Computed properties of Ru2IrNiSi8 (R3m)

This crystal was derived from Ru2CoNiSi8 (R3m; itself made from CoSi2 by substitution) by replacing Co by Ir.

The geometry is from PBE (420 eV cutoff) under symmetry constraints. Values from the machine-learned potential SevenNet-l3i5 and r2SCAN follow a separate relaxation.

Computing times, on virtual CPUs of a shared Intel Xeon (Granite Rapids) server
Method | k-points | One run
PBE | 10×10×10 | 2.3 min on 2 CPUs
r2SCAN | 10×10×10 | 4.5 min on 2 CPUs
SevenNet-l3i5 | n/a | under 1 s on 1 CPU
One run is the wall time to compute the 12-atom cell from scratch, at fixed geometry with those k-points, plus any analysis of its bands, orbitals and charges, which differs between methods.

A machine-learned potential finds that this structure, once disturbed, distorts and gains at least 33 meV per atom. The density of states is a broadened average over interpolated bands, and can be 20% or more from the value at the Fermi level itself. The properties listed below are for a state with no moment on Ni.

Property | Method and value
Formation energy (eV/atom) | PBE gives −0.351, SevenNet-l3i5 gives −0.420, r2SCAN gives −0.362
Volume per atom (Å³) | PBE gives 14.86, SevenNet-l3i5 gives 14.73, r2SCAN gives 14.48
Density of states within 0.4 eV of E_F (states/eV per atom) | PBE gives 0.39, r2SCAN gives 0.35

It has no band gap in PBE, and the states at the Fermi level are mainly Si p and Ru d.

At 0 K, SevenNet-l3i5 finds almost no stiffness against one strain.

data_Ru2IrNiSi8
_symmetry_space_group_name_H-M 'R3m'
_symmetry_Int_Tables_number 160
_cell_length_a 3.887
_cell_length_b 3.887
_cell_length_c 40.872
_cell_angle_alpha 90
_cell_angle_beta 90
_cell_angle_gamma 120
loop_
_atom_site_label
_atom_site_fract_x
_atom_site_fract_y
_atom_site_fract_z
Si1 0 0 0.0578
Si2 0 0 0.6863
Si3 0 0 0.8072
Si4 0 0 0.4404
Si5 0 0 0.5604
Si6 0 0 0.1917
Si7 0 0 0.3142
Si8 0 0 0.9422
Ir1 0 0 0.2538
Ni1 0 0 0.9996
Ru1 0 0 0.7459
Ru2 0 0 0.5007